Relaxed structures: InGaAsSb

Biaxial strain was applied to InGaAsSb in the (10-10) plane. Positive strain is tensile. Indices refer to the conventional cell of the ordered crystal (P3m1). The atoms and the rest of the lattice relaxed, so that the only stress is the imposed one.

InGaAsSb (P3m1), -1.6% biaxial strain in the (10-10) plane, relaxed in LDA (GPAW):
{"group": "Cm", "cell": {"a": 7.457, "b": 4.178, "c": 6.949, "beta": 90.0}, "sites": [["As", "2a", 0.3379, 0, 0.6234], ["Ga", "2a", 0.1691, 0.5, 0.5277], ["In", "2a", 0.3323, 0, 0.9945], ["Sb", "2a", 0.1607, 0.5, 0.1544]]}

InGaAsSb (P3m1), -0.8% biaxial strain in the (10-10) plane, relaxed in LDA (GPAW):
{"group": "Cm", "cell": {"a": 7.405, "b": 4.212, "c": 7.005, "beta": 90.01}, "sites": [["As", "2a", 0.3353, 0, 0.6243], ["Ga", "2a", 0.1675, 0.5, 0.5268], ["In", "2a", 0.3331, 0, 0.9941], ["Sb", "2a", 0.1641, 0.5, 0.1548]]}

InGaAsSb (P3m1), +0.8% biaxial strain in the (10-10) plane, relaxed in LDA (GPAW):
{"group": "Cm", "cell": {"a": 7.307, "b": 4.28, "c": 7.118, "beta": 90.03}, "sites": [["As", "2a", 0.1683, 0.5, 0.6259], ["Ga", "2a", 0.3339, 0, 0.5254], ["In", "2a", 0.1667, 0.5, 0.9933], ["Sb", "2a", 0.331, 0, 0.1554]]}

InGaAsSb (P3m1), +1.6% biaxial strain in the (10-10) plane, relaxed in LDA (GPAW):
{"group": "Cm", "cell": {"a": 7.258, "b": 4.314, "c": 7.175, "beta": 90.08}, "sites": [["As", "2a", 0.1698, 0.5, 0.6265], ["Ga", "2a", 0.3341, 0, 0.5249], ["In", "2a", 0.1671, 0.5, 0.9928], ["Sb", "2a", 0.3291, 0, 0.1557]]}

InGaAsSb (P3m1), +1.6% biaxial strain in the (10-10) plane, other dimensions held, relaxed in LDA (GPAW):
{"group": "Cm", "cell": {"a": 7.355, "b": 4.314, "c": 7.175, "beta": 90.0}, "sites": [["As", "2a", 0.1683, 0.5, 0.6265], ["Ga", "2a", 0.3339, 0, 0.525], ["In", "2a", 0.1669, 0.5, 0.9939], ["Sb", "2a", 0.3309, 0, 0.1547]]}
